Computed properties of LaTe2S (Cmcm)

The starting structure is a calculated one from the Open Quantum Materials Database.

Method
The geometry is from r2SCAN+D3(BJ) (our DFT code, 500 eV cutoff) under symmetry constraints. Values from rVV10 (our DFT code) follow a separate relaxation.

Computing times, on virtual CPUs of a shared AMD EPYC server
Method | k-points | One run
r2SCAN+D3(BJ) (our DFT code) | 8×8×8 | 2.1 min on 1 CPU
r2SCAN+D3(BJ) (VASP) | 8×8×8 | not given
rVV10 (our DFT code) | 8×8×8 | 1.7 min on 1 CPU
MS0 (VASP) | 8×8×8 | not given
r2SCAN+D4 (VASP) | 8×8×8 | not given
HSE06+D3(BJ) (our DFT code) | 8×8×8 | 51 s on 16 CPUs
One run is the wall time to compute the 8-atom cell from scratch, at fixed geometry with those k-points, plus any analysis of its bands, orbitals and charges, which differs between methods.

The formation energy's elemental references include the S8 molecule. The density of states is a broadened average over interpolated bands, and can be 20% or more from the value at the Fermi level itself. The k-mesh alone can make changes of about 3% in the density of states, so its trend here is hardly resolved.

Structure
The crystal is orthorhombic (Cmcm). Its primitive cell in fractional coordinates:
a, b, c = 4.263, 4.256, 12.792 Å; α, β, γ = 80.42°, 90°, 90°
S 0.25 0.7045 0.5909
S 0.75 0.2955 0.4091
Te 0.25 0.4255 0.149
Te 0.75 0.5745 0.851
Te 0.25 0.0745 0.8511
Te 0.75 0.9255 0.1489
La 0.25 0.8183 0.3634
La 0.75 0.1817 0.6366

Properties
Property | Method and value
Formation energy (eV/atom) | r2SCAN+D3(BJ) gives −1.537, rVV10 gives −1.352
Volume per atom (Å³) | r2SCAN+D3(BJ) gives 28.61, rVV10 gives 29.83
Bulk modulus (GPa) | rVV10 gives 45
Density of states at E_F (states/eV per atom) | r2SCAN+D3(BJ) gives 0.16, rVV10 gives 0.18
Shear modulus (GPa) | rVV10 gives 25
Highest phonon at Γ (cm⁻¹) | rVV10 gives 243

It has no band gap in r2SCAN+D3(BJ), and the states at the Fermi level are mainly Te p. It has none in HSE06+D3(BJ) either.

Stability
At 0 K, rVV10 finds no imaginary vibration at the zone centre.